Crystal record: Be3ZnO3Te (Pm)

This crystal was derived from Be3ZnO3S (Pm; itself made from BeO by substitution) by replacing S by Te.

We optimised the atoms and lattice with plane-wave PBEsol in VASP, keeping the symmetry.

Computing times, on virtual CPUs of a shared server
Method | k-points | One run
PBEsol (VASP) | 8×12×7 | 5.1 min on 1 CPU
rSCAN (VASP) | 8×12×7 | 6.3 min on 8 CPUs
One run is the wall time to compute the 8-atom cell from scratch, at fixed geometry with those k-points, plus any analysis of its bands, orbitals and charges, which differs between methods.

The cell's proportions changed by 32% as it relaxed. A machine-learned potential finds that this structure, once disturbed, distorts and gains at least 35 meV per atom. The density of states is a broadened average over interpolated bands, and can be 20% or more from the value at the Fermi level itself.

The crystal is monoclinic, Pm (No. 6), with a = 5.923 Å, b = 2.838 Å, c = 6.632 Å, β = 91.6°. Its sites are Be 1a (0.384, 0, 0.464), 1b (0.143, 1/2, 0.707), 1a (0.796, 0, 0.637); O 1a (0.253, 0, 0.658), 1b (0.882, 1/2, 0.708), 1a (0.637, 0, 0.443); Te 1b (0.191, 1/2, 0.163); Zn 1b (0.715, 1/2, 0.221).

Formation energy (eV/atom): PBEsol gives −1.710
Volume per atom (Å³): PBEsol gives 13.93
Density of states at E_F (states/eV per atom): PBEsol gives 0.08

It has no band gap in PBEsol. The machine-learned potential SevenNet-0 has no result, as it relaxes the crystal to another structure.